Relaxed structures: TiNbC

Films of TiNbC with (11-20) faces were cut to different thicknesses. Each has the bulk's composition, and bare surfaces. The in-plane lattice was held at the bulk's, and all atoms relaxed.

The (11-20) surface of TiNbC (P3m1), 4.6 Å film, relaxed in PBEsol (Quantum ESPRESSO):
9
Lattice="4.8959 0 0 0 5.2965 0 0 0 16.0575" pbc="T T F"
Ti 3.819 0.956 6.58
C 0.008 2.648 6.552
Nb 1.086 4.339 6.567
C 4.847 0.009 8.029
Nb 1.27 1.743 8.029
Ti 3.639 3.548 8.029
Ti 3.819 0.956 9.478
C 0.008 2.648 9.506
Nb 1.086 4.339 9.491

The (11-20) surface of TiNbC (P3m1), 6.1 Å film, relaxed in PBEsol (Quantum ESPRESSO):
12
Lattice="4.8959 0 0 0 5.2965 0 0 0 17.5862" pbc="T T F"
C 0.008 2.656 6.545
Nb 1.113 4.34 6.544
Ti 3.776 0.964 6.593
Nb 1.231 1.757 8.022
Ti 3.687 3.535 8.035
C 4.873 5.286 8.03
Ti 3.687 0.887 9.551
C 4.873 2.638 9.556
Nb 1.231 4.405 9.564
C 0.008 0.008 11.041
Nb 1.113 1.692 11.042
Ti 3.776 3.612 10.993

The (11-20) surface of TiNbC (P3m1), 7.6 Å film, relaxed in PBEsol (Quantum ESPRESSO):
15
Lattice="4.8959 0 0 0 5.2965 0 0 0 19.115" pbc="T T F"
Nb 1.108 4.337 6.545
Ti 3.762 0.972 6.607
C 0 2.657 6.564
Nb 1.259 1.757 8.001
Ti 3.662 3.533 8.024
C 4.87 5.288 8.015
Ti 3.745 0.884 9.557
C 4.884 2.64 9.557
Nb 1.216 4.408 9.557
Nb 1.259 1.757 11.114
Ti 3.662 3.533 11.091
C 4.87 5.288 11.1
Ti 3.762 0.972 12.508
C 0 2.657 12.551
Nb 1.108 4.337 12.57
